In4NAs2Bi (I-4)

This crystal was built from Ga4NAs2Sb (I-4; itself made from GaAs by substitution) by replacing Ga by Al, then replacing Sb by Bi, then replacing Al by In.

How was it computed?
Structure relaxed by r2SCAN in our DFT code. Relaxed separately: the hybrid HSE06 (our DFT code), PBEsol (our DFT code) and the machine-learned potential SevenNet-l3i5.

Computing times, on virtual CPUs of a shared AMD EPYC server
Method | k-points | One run
r2SCAN (our DFT code) | 10×10×10 | 3.4 min on 2 CPUs
PBEsol (our DFT code) | 10×10×10 | 3.3 min on 1 CPU
MS-PBEl (VASP) | 10×10×10 | not given
r2SCAN+SOC (our DFT code) | 10×10×10 | 2.3 min on 6 CPUs
HSE06 (our DFT code) | 10×10×10 | 1.8 min on 16 CPUs
SevenNet-l3i5 | n/a | under 1 s on 1 CPU
One run is the wall time to compute the 8-atom cell from scratch, at fixed geometry with those k-points, plus any analysis of its bands, orbitals and charges, which differs between methods.

What does the calculation predict?
Property | r2SCAN | HSE06 | PBEsol | SevenNet-l3i5
Formation energy (eV/atom) | −0.096 | −0.026 | 0.044 | 0.061
Volume per atom (Å³) | 26.62 | 26.47 | 26.29 | 27.63
Bulk modulus (GPa) | n/a | n/a | 60 | 41
Shear modulus (GPa) | n/a | n/a | 21 | 16
Debye temperature from elasticity (K) | n/a | n/a | 203 | 176
Highest TO phonon at Γ (cm⁻¹) | 449 | 459 | 445 | 337

It has no band gap in r2SCAN. It has none in HSE06 either.

What is known of its stability?
At 0 K, r2SCAN finds no imaginary vibration at the zone centre.

Where are the atoms?
The crystal is tetragonal, I-4 (No. 82), with a = 5.998 Å, c = 11.837 Å. Its sites are N 2c (0, 1/2, 1/4); In 8g (0.229, 0.301, 0.3568); As 2d (1/2, 0, 1/4), 2a (0, 0, 0); Bi 2b (0, 0, 1/2).